Monoclinic SnZnS2 from first principles

SnZnS2 was built from SnHgS2 (C2) by replacing Hg by Zn.

How was it computed?
VASP relaxed the cell in PBEsol, with PBE PAW potentials (S, Zn, Sn_d), a 450 eV cutoff, Gaussian smearing of 0.02 eV. That geometry also served for the hybrid HSE06 (our DFT code). A copy was also relaxed with r2SCAN (GPAW) and TM (VASP).

Computing times, on virtual CPUs of a shared AMD EPYC server
Method | k-points | One run
PBEsol (VASP) | 9×9×5 | not given
r2SCAN (GPAW) | 9×9×5 | 4.6 min on 2 CPUs
TM (VASP) | 9×9×5 | not given
B1WC (VASP) | 5×5×3 | not given
HSE06 (our DFT code) | 5×5×3 | not given
One run is the wall time to compute the 4-atom cell from scratch, at fixed geometry with those k-points, plus any analysis of its bands, orbitals and charges, which differs between methods. Semilocal runs correct the energies, forces and stresses of HSE06 (our DFT code) for a coarse k-mesh, and a single run's time leaves them out.

The cell's proportions changed by 24% as it relaxed. The formation energy's elemental references include the S8 molecule. TM is Tao and Mo's meta-GGA, which comes from an expansion of the density matrix. TM typically makes a semiconductor's gap 1.0 eV too narrow. The HSE06 k-mesh is coarse, which can put its gap about 0.1 eV off.

Where are the atoms?
The crystal is monoclinic (C2). Its primitive cell in POSCAR format:
SnZnS2
1.0
3.013 -2.4139 -0.0727
3.013 2.4139 -0.0727
-1.4722 0 6.1118
S Sn Zn
2 1 1
Direct
0.0274 0.3791 0.7789
0.6209 0.9726 0.2211
0.4393 0.5607 0.5
0.0553 0.9447 0

Zn has 4 S at 2.35 to 2.36 Å; Sn has 4 S at 2.63 to 2.86 Å.

What does the calculation predict?
Band gap (eV): PBEsol gives 0.40, HSE06 gives 1.03, r2SCAN gives 0.96, TM gives 0.45
Formation energy (eV/atom): PBEsol gives −0.518, r2SCAN gives −0.612, TM gives −0.540
Volume per atom (Å³): PBEsol gives 22.10, r2SCAN gives 22.91, TM gives 22.16
Mean static permittivity: PBEsol gives 18.6
Bulk modulus (GPa): PBEsol gives 50
Harmonic-mean electron mass (m_e): PBEsol gives 0.429, HSE06 gives 0.423, r2SCAN gives 0.530, TM gives 0.476

In PBEsol the gap is indirect; the valence edge is mainly S p and Sn s. The machine-learned potential MACE-MPA-0 has no result, as it relaxes the parent to another structure.

What is known of its stability?
At 0 K, PBEsol finds a vibration that is very soft or unstable.